Relaxed structures: Co5Al6

A uniaxial stress strained Co5Al6 along [100]. Positive strain is tensile. The atoms and the rest of the lattice relaxed, so that the only stress is the imposed one.

Co5Al6 (Immm), -0.8% uniaxial strain along [100], relaxed in r2SCAN:
{"group": "Immm", "cell": {"a": 3.97, "b": 5.576, "c": 11.995}, "sites": [["Al", "4h", 0, 0.2358, 0.5], ["Al", "8l", 0, 0.2568, 0.1636], ["Co", "2a", 0, 0, 0], ["Co", "4i", 0, 0, 0.327], ["Co", "4j", 0, 0.5, 0.338]]}

Co5Al6 (Immm), -0.8% uniaxial strain along [100], relaxed in PBEsol:
{"group": "Immm", "cell": {"a": 3.971, "b": 5.57, "c": 11.988}, "sites": [["Al", "4h", 0, 0.236, 0.5], ["Al", "8l", 0, 0.2569, 0.1632], ["Co", "2a", 0, 0, 0], ["Co", "4i", 0, 0, 0.3268], ["Co", "4j", 0, 0.5, 0.3378]]}

Co5Al6 (Immm), -0.8% uniaxial strain along [100], relaxed in HSE06:
{"group": "Immm", "cell": {"a": 3.946, "b": 5.55, "c": 11.965}, "sites": [["Al", "4h", 0, 0.2352, 0.5], ["Al", "8l", 0, 0.2567, 0.1644], ["Co", "2a", 0, 0, 0], ["Co", "4i", 0, 0, 0.327], ["Co", "4j", 0, 0.5, 0.3389]]}

Co5Al6 (Immm), -0.8% uniaxial strain along [100], relaxed in HSE12s:
{"group": "Immm", "cell": {"a": 3.93, "b": 5.532, "c": 11.915}, "sites": [["Al", "4h", 0, 0.2357, 0.5], ["Al", "8l", 0, 0.2569, 0.1644], ["Co", "2a", 0, 0, 0], ["Co", "4i", 0, 0, 0.3265], ["Co", "4j", 0, 0.5, 0.3384]]}

Co5Al6 (Immm), +0.8% uniaxial strain along [100], relaxed in r2SCAN:
{"group": "Immm", "cell": {"a": 4.034, "b": 5.553, "c": 11.97}, "sites": [["Al", "4h", 0, 0.2372, 0.5], ["Al", "8l", 0, 0.2568, 0.1635], ["Co", "2a", 0, 0, 0], ["Co", "4i", 0, 0, 0.3273], ["Co", "4j", 0, 0.5, 0.3376]]}

Co5Al6 (Immm), +0.8% uniaxial strain along [100], relaxed in PBEsol:
{"group": "Immm", "cell": {"a": 4.035, "b": 5.544, "c": 11.964}, "sites": [["Al", "4h", 0, 0.2374, 0.5], ["Al", "8l", 0, 0.2569, 0.1632], ["Co", "2a", 0, 0, 0], ["Co", "4i", 0, 0, 0.3271], ["Co", "4j", 0, 0.5, 0.3374]]}

Co5Al6 (Immm), +0.8% uniaxial strain along [100], relaxed in HSE06:
{"group": "Immm", "cell": {"a": 4.01, "b": 5.53, "c": 11.935}, "sites": [["Al", "4h", 0, 0.2363, 0.5], ["Al", "8l", 0, 0.2568, 0.1643], ["Co", "2a", 0, 0, 0], ["Co", "4i", 0, 0, 0.3272], ["Co", "4j", 0, 0.5, 0.3386]]}

Co5Al6 (Immm), +0.8% uniaxial strain along [100], relaxed in HSE12s:
{"group": "Immm", "cell": {"a": 3.994, "b": 5.516, "c": 11.882}, "sites": [["Al", "4h", 0, 0.2366, 0.5], ["Al", "8l", 0, 0.257, 0.1644], ["Co", "2a", 0, 0, 0], ["Co", "4i", 0, 0, 0.3267], ["Co", "4j", 0, 0.5, 0.3381]]}

Co5Al6 (Immm), +1.6% uniaxial strain along [100], relaxed in r2SCAN:
{"group": "Immm", "cell": {"a": 4.066, "b": 5.542, "c": 11.959}, "sites": [["Al", "4h", 0, 0.2378, 0.5], ["Al", "8l", 0, 0.2568, 0.1635], ["Co", "2a", 0, 0, 0], ["Co", "4i", 0, 0, 0.3274], ["Co", "4j", 0, 0.5, 0.3374]]}

Co5Al6 (Immm), +1.6% uniaxial strain along [100], relaxed in PBEsol:
{"group": "Immm", "cell": {"a": 4.067, "b": 5.533, "c": 11.952}, "sites": [["Al", "4h", 0, 0.2381, 0.5], ["Al", "8l", 0, 0.2569, 0.1632], ["Co", "2a", 0, 0, 0], ["Co", "4i", 0, 0, 0.3273], ["Co", "4j", 0, 0.5, 0.3372]]}

Co5Al6 (Immm), +1.6% uniaxial strain along [100], relaxed in HSE06:
{"group": "Immm", "cell": {"a": 4.041, "b": 5.522, "c": 11.919}, "sites": [["Al", "4h", 0, 0.2368, 0.5], ["Al", "8l", 0, 0.2569, 0.1643], ["Co", "2a", 0, 0, 0], ["Co", "4i", 0, 0, 0.3272], ["Co", "4j", 0, 0.5, 0.3384]]}

Co5Al6 (Immm), +1.6% uniaxial strain along [100], relaxed in HSE12s:
{"group": "Immm", "cell": {"a": 4.025, "b": 5.508, "c": 11.867}, "sites": [["Al", "4h", 0, 0.2371, 0.5], ["Al", "8l", 0, 0.2571, 0.1644], ["Co", "2a", 0, 0, 0], ["Co", "4i", 0, 0, 0.3267], ["Co", "4j", 0, 0.5, 0.338]]}

Co5Al6 (Immm), +1.6% uniaxial strain along [100], other dimensions held, relaxed in r2SCAN:
{"group": "Immm", "cell": {"a": 4.066, "b": 5.564, "c": 11.983}, "sites": [["Al", "4h", 0, 0.2377, 0.5], ["Al", "8l", 0, 0.2567, 0.1636], ["Co", "2a", 0, 0, 0], ["Co", "4i", 0, 0, 0.3274], ["Co", "4j", 0, 0.5, 0.3375]]}

Co5Al6 (Immm), +1.6% uniaxial strain along [100], other dimensions held, relaxed in PBEsol:
{"group": "Immm", "cell": {"a": 4.067, "b": 5.556, "c": 11.976}, "sites": [["Al", "4h", 0, 0.238, 0.5], ["Al", "8l", 0, 0.2568, 0.1633], ["Co", "2a", 0, 0, 0], ["Co", "4i", 0, 0, 0.3273], ["Co", "4j", 0, 0.5, 0.3373]]}

Co5Al6 (Immm), +1.6% uniaxial strain along [100], other dimensions held, relaxed in HSE06:
{"group": "Immm", "cell": {"a": 4.041, "b": 5.539, "c": 11.949}, "sites": [["Al", "4h", 0, 0.2368, 0.5], ["Al", "8l", 0, 0.2568, 0.1645], ["Co", "2a", 0, 0, 0], ["Co", "4i", 0, 0, 0.3272], ["Co", "4j", 0, 0.5, 0.3385]]}

Co5Al6 (Immm), +1.6% uniaxial strain along [100], other dimensions held, relaxed in HSE12s:
{"group": "Immm", "cell": {"a": 4.025, "b": 5.521, "c": 11.901}, "sites": [["Al", "4h", 0, 0.2371, 0.5], ["Al", "8l", 0, 0.257, 0.1645], ["Co", "2a", 0, 0, 0], ["Co", "4i", 0, 0, 0.3267], ["Co", "4j", 0, 0.5, 0.338]]}
